Relaxed structures: SrTe2

Films of SrTe2 with (001) faces were cut to different thicknesses. Each has the bulk's composition, and bare surfaces. The in-plane lattice was held at the bulk's, and all atoms relaxed.

The (001) surface of SrTe2 (Pa-3), 4.0 Å film, relaxed in PBE (GPAW):
6
Lattice="7.9328 0 0 0 7.9328 0 0 0 14.6134" pbc="T T F"
Te 7.11 0.833 6.541
Te 4.789 4.8 6.541
Sr 3.966 0 7.307
Sr 0 3.966 7.307
Te 3.143 3.133 8.072
Te 0.823 7.099 8.072

The (001) surface of SrTe2 (Pa-3), 7.9 Å film, relaxed in PBE (GPAW):
12
Lattice="7.9328 0 0 0 7.9328 0 0 0 18.5865" pbc="T T F"
Te 7.096 0.876 6.398
Te 4.803 4.842 6.398
Sr 7.752 3.905 7.602
Sr 4.147 7.871 7.602
Te 3.125 3.152 7.851
Te 0.841 7.119 7.851
Te 7.092 3.152 10.735
Te 4.807 7.119 10.735
Sr 3.786 3.905 10.985
Sr 0.18 7.871 10.985
Te 3.13 0.876 12.188
Te 0.836 4.842 12.188

The (001) surface of SrTe2 (Pa-3), 11.9 Å film, relaxed in PBE (GPAW):
18
Lattice="7.9328 0 0 0 7.9328 0 0 0 22.5596" pbc="T T F"
Te 7.125 0.952 6.431
Te 4.774 4.919 6.431
Sr 4.056 0.089 7.44
Sr 7.843 4.056 7.44
Te 3.173 3.297 8.041
Te 0.794 7.264 8.041
Te 7.119 3.149 10.498
Te 4.78 7.116 10.498
Sr 0 0 11.28
Sr 3.966 3.966 11.28
Te 3.153 0.817 12.062
Te 0.814 4.784 12.062
Te 7.139 0.669 14.518
Te 4.76 4.635 14.518
Sr 0.09 3.877 15.119
Sr 3.876 7.844 15.119
Te 3.159 3.014 16.129
Te 0.808 6.981 16.129

The (001) surface of SrTe2 (Pa-3), 15.9 Å film, relaxed in PBE (GPAW):
24
Lattice="7.9328 0 0 0 7.9328 0 0 0 26.5327" pbc="T T F"
Te 7.121 0.896 6.415
Te 4.779 4.862 6.415
Sr 4.095 0.01 7.493
Sr 7.805 3.976 7.493
Te 3.148 3.22 7.974
Te 0.819 7.187 7.974
Te 7.104 3.111 10.581
Te 4.795 7.078 10.581
Sr 3.879 3.898 11.193
Sr 0.087 7.865 11.193
Te 3.187 0.764 12.179
Te 0.78 4.73 12.179
Te 7.153 0.764 14.353
Te 4.746 4.73 14.353
Sr 7.846 3.898 15.34
Sr 4.054 7.865 15.34
Te 3.138 3.111 15.952
Te 0.828 7.078 15.952
Te 7.114 3.22 18.559
Te 4.785 7.187 18.559
Sr 0.128 0.01 19.04
Sr 3.838 3.976 19.04
Te 3.154 0.896 20.118
Te 0.812 4.862 20.118
